Relaxed structures: CdSnO3

The Cd and Sn atoms of CdSnO3 were arranged in different patterns on the sites that they share. All patterns used one cell of 20 atoms with 8 of these sites, and the atoms and the lattice relaxed.

CdSnO3 (R-3), R-3 order with 25% unlike pairs, relaxed in r2SCAN:
{"group": "R-3", "cell": {"a": 5.476, "c": 15.021}, "sites": [["Cd", "6c", 0, 0, 0.1342], ["O", "18f", 0.0202, 0.3847, 0.9235], ["Sn", "6c", 0, 0, 0.3458]]}

CdSnO3 (R-3), R-3 order with 25% unlike pairs, relaxed in PBEsol:
{"group": "R-3", "cell": {"a": 5.482, "c": 14.954}, "sites": [["Cd", "6c", 0, 0, 0.1335], ["O", "18f", 0.0212, 0.6367, 0.9228], ["Sn", "6c", 0, 0, 0.3462]]}

CdSnO3 (R3c), R3 order with 100% unlike pairs, relaxed in r2SCAN:
{"group": "R3c", "cell": {"a": 5.531, "c": 14.031}, "sites": [["Cd", "6a", 0, 0, 0.3774], ["O", "18b", 0.0134, 0.3985, 0.4079], ["Sn", "6a", 0, 0, 0.1488]]}

CdSnO3 (R3c), R3 order with 100% unlike pairs, relaxed in PBEsol:
{"group": "R3c", "cell": {"a": 5.532, "c": 14.057}, "sites": [["Cd", "6a", 0, 0, 0.3758], ["O", "18b", 0.0154, 0.396, 0.4086], ["Sn", "6a", 0, 0, 0.1482]]}

CdSnO3 (R32), R3 order with 75% unlike pairs, relaxed in r2SCAN:
{"group": "R32", "cell": {"a": 5.569, "c": 14.398}, "sites": [["Cd", "6c", 0, 0, 0.1126], ["O", "9d", 0, 0.3353, 0], ["O", "9e", 0, 0.729, 0.5], ["Sn", "6c", 0, 0, 0.3963]]}

CdSnO3 (R32), R3 order with 75% unlike pairs, relaxed in PBEsol:
{"group": "R32", "cell": {"a": 5.567, "c": 14.393}, "sites": [["Cd", "6c", 0, 0, 0.3872], ["O", "9d", 0, 0.7277, 0], ["O", "9e", 0, 0.3318, 0.5], ["Sn", "6c", 0, 0, 0.104]]}

CdSnO3 (R-3), R-3 order with 62% unlike pairs, relaxed in r2SCAN:
{"group": "R-3", "cell": {"a": 5.547, "c": 29.218}, "sites": [["Cd", "6c", 0, 0, 0.1797], ["Cd", "6c", 0, 0, 0.4393], ["O", "18f", 0.002, 0.3163, 0.3694], ["O", "18f", 0.0204, 0.2945, 0.8828], ["Sn", "6c", 0, 0, 0.0743], ["Sn", "6c", 0, 0, 0.3268]]}

CdSnO3 (R-3), R-3 order with 62% unlike pairs, relaxed in PBEsol:
{"group": "R-3", "cell": {"a": 5.557, "c": 29.13}, "sites": [["Cd", "6c", 0, 0, 0.1802], ["Cd", "6c", 0, 0, 0.4397], ["O", "18f", 0.0027, 0.3162, 0.3698], ["O", "18f", 0.0181, 0.2935, 0.8821], ["Sn", "6c", 0, 0, 0.0744], ["Sn", "6c", 0, 0, 0.3269]]}
